Relaxed structures: SrLaIr2Ge4

Films of SrLaIr2Ge4 with (010) faces were cut to different thicknesses. Each has the bulk's composition, and bare surfaces. Indices refer to the conventional cell of the ordered crystal (Amm2). The in-plane lattice was held at the bulk's, and all atoms relaxed.

SrLaIr2Ge4 (Amm2), relaxed in PBEsol:
{"group": "Amm2", "cell": {"a": 4.315, "b": 4.419, "c": 17.3}, "sites": [["Ge", "2a", 0, 0, 0.356], ["Ge", "2a", 0, 0, 0.6494], ["Ge", "2b", 0.5, 0, 0.5674], ["Ge", "2b", 0.5, 0, 0.8582], ["Ir", "2a", 0, 0, 0.7874], ["Ir", "2b", 0.5, 0, 0.4274], ["La", "2b", 0.5, 0, 0.2176], ["Sr", "2a", 0, 0, 0.0012]]}

The (010) surface of SrLaIr2Ge4 (Amm2), 4.4 Å film, relaxed in r2SCAN:
16
Lattice="17.3582 0 0 0 4.3426 0 0 0 15.207" pbc="T T F"
Sr 9.151 0 5.921
Ge 11.824 2.171 6.06
Ge 1.764 0 6.199
La 4.367 2.171 6.198
Ir 12.203 0 7.212
Ir 1.428 2.171 7.32
Ge 14.768 0 7.421
Ge 16.28 2.171 7.389
Ge 6.088 0 7.786
Ge 7.601 2.171 7.818
Ir 10.107 2.171 7.887
Ir 3.523 0 7.995
Ge 10.443 0 9.008
La 13.046 2.171 9.009
Ge 3.145 2.171 9.147
Sr 0.472 0 9.286

The (010) surface of SrLaIr2Ge4 (Amm2), 4.4 Å film, relaxed in PBEsol:
16
Lattice="17.3004 0 0 0 4.3144 0 0 0 15.207" pbc="T T F"
Sr 9.119 0 5.937
Ge 11.8 2.157 6.02
Ge 1.766 0 6.197
La 4.332 2.157 6.23
Ir 12.156 0 7.185
Ir 1.437 2.157 7.34
Ge 14.705 0 7.409
Ge 16.229 2.157 7.385
Ge 6.055 0 7.798
Ge 7.579 2.157 7.822
Ir 10.087 2.157 7.867
Ir 3.505 0 8.022
Ge 10.417 0 9.01
La 12.982 2.157 8.977
Ge 3.15 2.157 9.187
Sr 0.469 0 9.27

The (010) surface of SrLaIr2Ge4 (Amm2), 6.6 Å film, relaxed in r2SCAN:
24
Lattice="17.3582 0 0 0 4.3426 0 0 0 17.414" pbc="T T F"
Ge 2.349 0 6.342
Ge 16.206 2.171 6.293
Ge 11.287 2.171 6.447
Ge 14.801 0 6.471
Ir 1.247 2.171 6.541
Sr 8.836 0 6.565
Ir 12.392 0 6.58
La 4.665 2.171 6.752
Ir 3.7 0 8.707
Ge 6.14 0 8.707
Ge 11.185 0 8.707
Sr 17.295 0 8.707
Ge 2.317 2.171 8.707
Ge 7.537 2.171 8.707
Ir 9.989 2.171 8.707
La 13.621 2.171 8.707
La 4.665 2.171 10.661
Sr 8.836 0 10.849
Ir 12.392 0 10.834
Ge 14.801 0 10.943
Ir 1.247 2.171 10.873
Ge 11.287 2.171 10.967
Ge 2.349 0 11.072
Ge 16.206 2.171 11.121

The (010) surface of SrLaIr2Ge4 (Amm2), 6.6 Å film, relaxed in PBEsol:
24
Lattice="17.3004 0 0 0 4.3144 0 0 0 17.414" pbc="T T F"
Ge 2.371 0 6.355
Ge 16.153 2.157 6.405
Ge 14.755 0 6.529
Ir 1.255 2.157 6.544
Ge 11.234 2.157 6.469
Sr 8.795 0 6.597
Ir 12.348 0 6.594
La 4.661 2.157 6.779
Ir 3.686 0 8.707
Ge 6.122 0 8.707
Ge 11.136 0 8.707
Sr 17.259 0 8.707
Ge 2.315 2.157 8.707
Ge 7.483 2.157 8.707
Ir 9.928 2.157 8.707
La 13.562 2.157 8.707
La 4.661 2.157 10.635
Sr 8.795 0 10.817
Ir 12.348 0 10.82
Ge 14.755 0 10.885
Ir 1.255 2.157 10.87
Ge 11.234 2.157 10.945
Ge 16.153 2.157 11.009
Ge 2.371 0 11.059

The (010) surface of SrLaIr2Ge4 (Amm2), 8.8 Å film, relaxed in r2SCAN:
32
Lattice="17.3582 0 0 0 4.3426 0 0 0 19.621" pbc="T T F"
Ge 14.782 0 6.201
Sr 9.008 0 6.325
Ge 11.462 2.171 6.339
Ge 2.207 0 6.405
Ge 16.156 2.171 6.629
Ir 12.459 0 6.675
Ir 1.175 2.171 6.689
La 4.636 2.171 6.731
Ge 7.523 2.171 8.11
Ir 9.971 2.171 8.52
Ir 3.647 0 8.571
Ge 6.086 0 8.733
Ge 11.207 0 8.799
La 13.626 2.171 8.76
Sr 17.276 0 8.906
Ge 2.345 2.171 8.852
Sr 8.597 0 10.715
Ge 2.528 0 10.822
Ge 11.024 2.171 10.769
Ge 14.765 0 10.888
La 4.947 2.171 10.86
Ir 12.326 0 11.05
Ir 1.292 2.171 11.101
Ge 16.202 2.171 11.511
Ir 3.78 0 12.946
Ir 9.854 2.171 12.932
La 13.315 2.171 12.89
Ge 7.477 2.171 12.992
Ge 10.886 0 13.216
Sr 0.329 0 13.296
Ge 2.783 2.171 13.282
Ge 6.103 0 13.42

The (010) surface of SrLaIr2Ge4 (Amm2), 8.8 Å film, relaxed in PBEsol:
32
Lattice="17.3004 0 0 0 4.3144 0 0 0 19.621" pbc="T T F"
Ge 11.315 2.157 6.345
Ge 2.305 0 6.413
Sr 8.905 0 6.432
Ge 14.745 0 6.492
Ir 12.37 0 6.601
Ge 16.153 2.157 6.596
Ir 1.232 2.157 6.663
La 4.626 2.157 6.809
Ge 7.48 2.157 8.28
Ir 9.926 2.157 8.539
Ir 3.654 0 8.65
Ge 11.159 0 8.739
La 13.543 2.157 8.718
Ge 6.078 0 8.785
Ge 2.339 2.157 8.844
Sr 17.261 0 8.853
Sr 8.61 0 10.768
Ge 14.728 0 10.836
Ge 10.989 2.157 10.777
Ge 2.508 0 10.882
La 4.892 2.157 10.902
Ir 12.305 0 10.971
Ir 1.275 2.157 11.082
Ge 16.13 2.157 11.34
La 13.276 2.157 12.812
Ir 3.719 0 13.02
Ge 7.503 2.157 13.025
Ir 9.883 2.157 12.958
Ge 6.094 0 13.129
Sr 0.255 0 13.189
Ge 10.955 0 13.207
Ge 2.664 2.157 13.276

The (010) surface of SrLaIr2Ge4 (Amm2), 11.0 Å film, relaxed in r2SCAN:
40
Lattice="17.3582 0 0 0 4.3426 0 0 0 21.8279" pbc="T T F"
Ge 2.364 0 6.33
Sr 8.903 0 6.424
Ge 14.761 0 6.396
Ge 11.302 2.171 6.382
Ge 16.199 2.171 6.391
Ir 12.373 0 6.545
Ir 1.255 2.171 6.45
La 4.711 2.171 6.779
Ge 7.526 2.171 8.297
Ir 3.654 0 8.614
Ir 9.976 2.171 8.645
Ge 11.193 0 8.724
Sr 17.325 0 8.656
Ge 2.333 2.171 8.681
La 13.592 2.171 8.708
Ge 6.087 0 8.847
Ge 2.512 0 10.914
Sr 8.634 0 10.914
Ir 12.372 0 10.914
Ge 14.774 0 10.914
Ir 1.267 2.171 10.914
La 4.92 2.171 10.914
Ge 11.118 2.171 10.914
Ge 16.207 2.171 10.914
Ge 6.087 0 12.981
Ge 11.193 0 13.104
Ge 2.333 2.171 13.147
La 13.592 2.171 13.12
Ir 3.654 0 13.214
Sr 17.325 0 13.172
Ir 9.976 2.171 13.183
Ge 7.526 2.171 13.531
La 4.711 2.171 15.049
Ir 12.373 0 15.283
Sr 8.903 0 15.404
Ge 14.761 0 15.432
Ir 1.255 2.171 15.378
Ge 11.302 2.171 15.446
Ge 16.199 2.171 15.437
Ge 2.364 0 15.497

The (010) surface of SrLaIr2Ge4 (Amm2), 11.0 Å film, relaxed in PBEsol:
40
Lattice="17.3004 0 0 0 4.3144 0 0 0 21.8279" pbc="T T F"
Ge 2.376 0 6.365
Ge 11.236 2.157 6.417
Sr 8.863 0 6.488
Ge 14.713 0 6.524
Ir 1.26 2.157 6.472
Ge 16.152 2.157 6.501
Ir 12.325 0 6.573
La 4.707 2.157 6.832
Ge 7.482 2.157 8.339
Ir 3.651 0 8.631
Ge 11.154 0 8.739
Sr 17.288 0 8.687
Ge 2.331 2.157 8.696
Ir 9.927 2.157 8.664
La 13.529 2.157 8.735
Ge 6.077 0 8.884
Ge 2.516 0 10.914
Sr 8.613 0 10.914
Ir 12.34 0 10.914
Ge 14.734 0 10.914
Ir 1.262 2.157 10.914
La 4.894 2.157 10.914
Ge 11.071 2.157 10.914
Ge 16.151 2.157 10.914
Ge 6.077 0 12.944
Ge 11.154 0 13.089
Sr 17.288 0 13.141
Ge 2.331 2.157 13.132
La 13.529 2.157 13.093
Ir 3.651 0 13.197
Ir 9.927 2.157 13.164
Ge 7.482 2.157 13.489
La 4.707 2.157 14.996
Sr 8.863 0 15.34
Ir 12.325 0 15.255
Ge 14.713 0 15.304
Ge 16.152 2.157 15.327
Ir 1.26 2.157 15.356
Ge 11.236 2.157 15.411
Ge 2.376 0 15.463
